Cu2HgPbS3Se (P1)

This crystal was derived from Cu2HgSnS3Se (Cm) by replacing Sn by Pb, then rearranging the Cu and Hg atoms into a pattern of space group P1.

How was it computed?
Structure relaxed by r2SCAN in the program VASP. Also run on that structure: the hybrid HSE06 (VASP). Relaxed separately: PBEsol (VASP).

Computing times, on virtual CPUs of a shared Intel Xeon server
Method | k-points | One run
r2SCAN (VASP) | 5×5×4 | not given
r2SCAN (GPAW) | 5×5×4 | 19 min on 8 CPUs
PBEsol (VASP) | 5×5×4 | not given
HSE06 (VASP) | 6×6×4 | not given
One run is the wall time to compute the 16-atom cell from scratch, at fixed geometry with those k-points, plus any analysis of its bands, orbitals and charges, which differs between methods. HSE06 (VASP) takes its exact exchange from every second k-point along each axis.

The formation energy's elemental references include the S8 molecule. HSE06 tends to make a metal's bands too wide and its moments too large, so a GGA is often nearer to measurement. The density of states is a broadened average over interpolated bands, and can be 20% or more from the value at the Fermi level itself.

Where are the atoms?
Triclinic, P1 (No. 1), with a = 6.911 Å, b = 6.992 Å, c = 8.052 Å, α = 90.1°, β = 90.1°, γ = 109.1°
S (0.106, 0.852, 0.036), (0.612, 0.392, 0.501), (0.157, 0.403, 0.274), (0.659, 0.841, 0.751), (0.612, 0.830, 0.253), (0.144, 0.356, 0.728)
Cu (0.264, 0.254, 0.490), (0.758, 0.771, 0.012), (0.743, 0.740, 0.493), (0.266, 0.747, 0.249)
Hg (0.239, 0.235, 0.011), (0.747, 0.221, 0.734)
Se (0.116, 0.891, 0.471), (0.646, 0.402, 0.996)
Pb (0.252, 0.754, 0.752), (0.759, 0.230, 0.263)

What is known of its stability?
At 0 K, the machine-learned potential PET-OMAD-S finds no imaginary vibration in a supercell of 64 atoms. In r2SCAN another ordering, of space group P1, lies 10 meV/atom lower.

What does the calculation predict?
Property | Method and value
Formation energy (eV/atom) | r2SCAN gives −0.286, PBEsol gives −0.216
Volume per atom (Å³) | r2SCAN gives 22.99, PBEsol gives 22.43
Density of states within 0.4 eV of E_F (states/eV per atom) | r2SCAN gives 0.38, HSE06 gives 0.17, PBEsol gives 0.40

It has no band gap in r2SCAN, and the states at the Fermi level are mainly Cu d and S p. It has none in HSE06 either.